Relaxed structures: AuBiO2

One point defect at a time was put into AuBiO2: Au vacancy (site 2 of 2); Bi-on-Au antisite (site 2 of 2); Bi vacancy. The perfect cell has 32 atoms. Its lattice was held, and the atoms relaxed.

AuBiO2 (C2/m), relaxed in r2SCAN:
{"group": "C2/m", "cell": {"a": 12.121, "b": 3.595, "c": 6.749, "beta": 99.33}, "sites": [["Au", "2a", 0, 0, 0], ["Au", "2d", 0, 0.5, 0.5], ["Bi", "4i", 0.2385, 0, 0.7374], ["O", "4i", 0.1638, 0, 0.1232], ["O", "4i", 0.1655, 0.5, 0.5071]]}

A neutral Au vacancy (site 2 of 2) in AuBiO2 (C2/m), 32-atom cell, relaxed in r2SCAN:
{"group": "P-1", "cell": {"a": 8.112, "b": 8.5, "c": 9.861, "alpha": 71.93, "beta": 66.31, "gamma": 72.78}, "sites": [["Au", "1g", 0, 0.5, 0.5], ["Au", "2i", 0.1254, 0.3775, 0.1247], ["Au", "2i", 0.2475, 0.2513, 0.7477], ["Au", "2i", 0.3807, 0.1247, 0.3743], ["Bi", "2i", 0.0693, 0.9264, 0.3033], ["Bi", "2i", 0.2018, 0.8304, 0.9393], ["Bi", "2i", 0.3068, 0.6748, 0.5663], ["Bi", "2i", 0.4433, 0.5904, 0.1832], ["O", "2i", 0.0139, 0.8059, 0.8187], ["O", "2i", 0.0499, 0.1185, 0.8705], ["O", "2i", 0.2035, 0.6283, 0.3841], ["O", "2i", 0.2464, 0.938, 0.4292], ["O", "2i", 0.2679, 0.5602, 0.0669], ["O", "2i", 0.3002, 0.866, 0.1146], ["O", "2i", 0.4496, 0.3799, 0.6287], ["O", "2i", 0.4839, 0.6881, 0.686]]}

A neutral Au vacancy (site 2 of 2) in AuBiO2 (C2/m), 32-atom cell, relaxed in PBEsol:
{"group": "P-1", "cell": {"a": 8.086, "b": 8.372, "c": 9.794, "alpha": 72.7, "beta": 66.02, "gamma": 73.01}, "sites": [["Au", "1g", 0, 0.5, 0.5], ["Au", "2i", 0.1215, 0.3839, 0.1206], ["Au", "2i", 0.2444, 0.2524, 0.7465], ["Au", "2i", 0.3802, 0.1246, 0.3797], ["Bi", "2i", 0.0693, 0.9275, 0.3036], ["Bi", "2i", 0.2112, 0.8335, 0.9328], ["Bi", "2i", 0.2993, 0.6729, 0.5716], ["Bi", "2i", 0.4506, 0.5932, 0.1784], ["O", "2i", 0.0254, 0.7968, 0.8151], ["O", "2i", 0.0459, 0.1201, 0.8685], ["O", "2i", 0.2001, 0.6319, 0.3827], ["O", "2i", 0.2376, 0.942, 0.441], ["O", "2i", 0.277, 0.5589, 0.0569], ["O", "2i", 0.3079, 0.8694, 0.1116], ["O", "2i", 0.4491, 0.3786, 0.63], ["O", "2i", 0.476, 0.6911, 0.6921]]}

A neutral Bi-on-Au antisite (site 2 of 2) in AuBiO2 (C2/m), 32-atom cell, spin-polarized, relaxed in r2SCAN:
{"group": "P-1", "cell": {"a": 8.112, "b": 8.5, "c": 9.861, "alpha": 71.93, "beta": 66.31, "gamma": 72.78}, "sites": [["Au", "1g", 0, 0.5, 0.5], ["Au", "2i", 0.1573, 0.3287, 0.1619], ["Au", "2i", 0.2893, 0.2051, 0.7372], ["Au", "2i", 0.4126, 0.1017, 0.3253], ["Bi", "1d", 0.5, 0, 0], ["Bi", "2i", 0.0412, 0.9021, 0.3224], ["Bi", "2i", 0.1382, 0.7859, 0.962], ["Bi", "2i", 0.2973, 0.6687, 0.5579], ["Bi", "2i", 0.4684, 0.5591, 0.1758], ["O", "2i", 0.0082, 0.8346, 0.7696], ["O", "2i", 0.1104, 0.0539, 0.8608], ["O", "2i", 0.2305, 0.5916, 0.3924], ["O", "2i", 0.2372, 0.9318, 0.4179], ["O", "2i", 0.2619, 0.8428, 0.1134], ["O", "2i", 0.3126, 0.5041, 0.0752], ["O", "2i", 0.4167, 0.7252, 0.7592], ["O", "2i", 0.4405, 0.3767, 0.6093]]}

A neutral Bi-on-Au antisite (site 2 of 2) in AuBiO2 (C2/m), 32-atom cell, spin-polarized, relaxed in PBEsol (doubtful):
{"group": "P-1", "cell": {"a": 8.086, "b": 8.372, "c": 9.794, "alpha": 72.7, "beta": 66.02, "gamma": 73.01}, "sites": [["Au", "1g", 0, 0.5, 0.5], ["Au", "2i", 0.1495, 0.3334, 0.1656], ["Au", "2i", 0.289, 0.2057, 0.745], ["Au", "2i", 0.414, 0.1042, 0.3088], ["Bi", "1d", 0.5, 0, 0], ["Bi", "2i", 0.0314, 0.9003, 0.3284], ["Bi", "2i", 0.1356, 0.7795, 0.9635], ["Bi", "2i", 0.2994, 0.674, 0.5605], ["Bi", "2i", 0.4691, 0.5746, 0.1692], ["O", "2i", 0.0213, 0.8278, 0.7581], ["O", "2i", 0.1101, 0.0523, 0.8585], ["O", "2i", 0.2236, 0.6019, 0.3953], ["O", "2i", 0.2347, 0.941, 0.4152], ["O", "2i", 0.2594, 0.8439, 0.1141], ["O", "2i", 0.3093, 0.5069, 0.0711], ["O", "2i", 0.4164, 0.7258, 0.7667], ["O", "2i", 0.437, 0.3816, 0.6195]]}

A neutral Bi vacancy in AuBiO2 (C2/m), 32-atom cell, relaxed in r2SCAN:
31
Lattice="-6.0603 -5.3922 -0.0032 -4.9632 1.7974 -6.6624 1.0971 -7.1896 -6.6593" pbc="T T T"
Au -9.828 -10.609 -13.033
Bi -6.807 -9.078 -11.573
O -6.273 -3.946 -10.276
Au -4.267 -3.83 -10.241
O -8.352 -8.925 -10.131
O -6.486 -6.944 -10.065
Au -4.533 -7.11 -9.652
O -2.572 -7.355 -9.412
Bi -7.986 -7.277 -8.491
Bi -7.774 -3.613 -8.361
O -6.547 -2.005 -7.691
O -6.956 -5.485 -7.326
O -6.948 -8.703 -7.19
Au -4.985 -8.672 -6.76
Au -4.834 -2.178 -6.744
Au -5.051 -5.454 -6.608
O -0.705 -7.55 -6.414
O -8.952 -3.06 -6.439
O -3.044 -8.743 -6.296
O -3.128 -5.382 -5.846
O -3.106 -2.097 -5.783
Bi -1.833 -3.668 -5.207
Bi -2.233 -7.176 -4.961
Bi -2.702 -0.017 -4.693
O -7.359 -3.817 -4.093
Au -5.618 -6.937 -3.563
O -1.537 -1.499 -3.612
Au -5.49 -3.656 -3.371
O -3.672 -7.119 -3.345
O -3.619 -3.488 -2.7
Bi -2.685 -1.763 -1.586

A neutral Bi vacancy in AuBiO2 (C2/m), 32-atom cell, relaxed in PBEsol:
31
Lattice="-6.018 -5.4011 0.0102 -4.9139 1.8004 -6.5348 1.104 -7.2014 -6.545" pbc="T T T"
Au -9.789 -10.586 -12.77
Bi -6.709 -9.017 -11.353
O -6.194 -3.942 -10.032
Au -4.2 -3.841 -9.98
O -8.26 -8.945 -9.844
O -6.348 -6.95 -9.816
O -8.565 -5.562 -9.767
Au -4.401 -7.09 -9.507
O -2.458 -7.296 -9.351
Bi -7.873 -7.368 -8.211
Bi -7.832 -3.615 -8.182
O -6.653 -2.015 -7.378
O -6.836 -8.808 -6.946
O -7.044 -5.411 -6.87
Au -4.901 -8.778 -6.622
Au -4.85 -2.213 -6.634
O -0.724 -7.527 -6.39
O -2.965 -8.827 -6.248
Au -5.126 -5.38 -6.197
O -8.948 -3.031 -6.233
O -3.018 -2.122 -5.928
O -3.183 -5.388 -5.606
Bi -8.594 -5.345 -4.851
Bi -1.887 -3.659 -4.895
Bi -2.213 -7.207 -4.841
O -7.262 -3.797 -4.057
O -1.482 -1.474 -3.703
Au -5.543 -7.017 -3.554
Au -5.328 -3.681 -3.568
O -3.429 -3.465 -2.974
Bi -2.643 -1.676 -1.632
